InAuPdSn (F-43m)

The starting structure is that of Pd2AuIn (Fm-3m), with 1/2 of the Pd replaced by Sn in one ordered arrangement.

Method
We optimised the atoms and lattice with plane-wave r2SCAN in VASP, keeping the symmetry. For comparison we relaxed it with LDA (VASP) and the machine-learned potential PET-OMat-S.

Computing times, on virtual CPUs of a shared server
Method | k-points | One run
r2SCAN (VASP) | 10×10×10 | not given
r2SCAN (GPAW) | 10×10×10 | 2.8 min on 4 CPUs
LDA (VASP) | 10×10×10 | not given
r2SCAN+rVV10 (VASP) | 10×10×10 | not given
PET-OMat-S | n/a | under 1 s on 1 CPU
One run is the wall time to compute the 4-atom cell from scratch, at fixed geometry with those k-points, plus any analysis of its bands, orbitals and charges, which differs between methods.

A machine-learned potential finds that this structure, once disturbed, distorts and gains at least 200 meV per atom. The density of states is a broadened average over interpolated bands, and can be 20% or more from the value at the Fermi level itself. The Fermi velocity is from interpolated bands, which at times puts it 10 to 20% too low.

Structure
The crystal is cubic (F-43m). Its primitive cell in POSCAR format:
InAuPdSn
1.0
0 3.4242 3.4242
3.4242 0 3.4242
3.4242 3.4242 0
Pd In Sn Au
1 1 1 1
Direct
0.25 0.25 0.25
0 0 0
0.75 0.75 0.75
0.5 0.5 0.5

Stability
At 0 K, PET-OMat-S finds it unstable against strain.

Properties
Formation energy (eV/atom): r2SCAN gives −0.004, LDA gives −0.046, PET-OMat-S gives −0.080
Volume per atom (Å³): r2SCAN gives 20.07, LDA gives 18.96, PET-OMat-S gives 20.62
Density of states at E_F (states/eV per atom): r2SCAN gives 0.51, LDA gives 0.51
Mean Fermi velocity (10⁵ m/s): r2SCAN gives 7.7, LDA gives 7.4

It has no band gap in r2SCAN.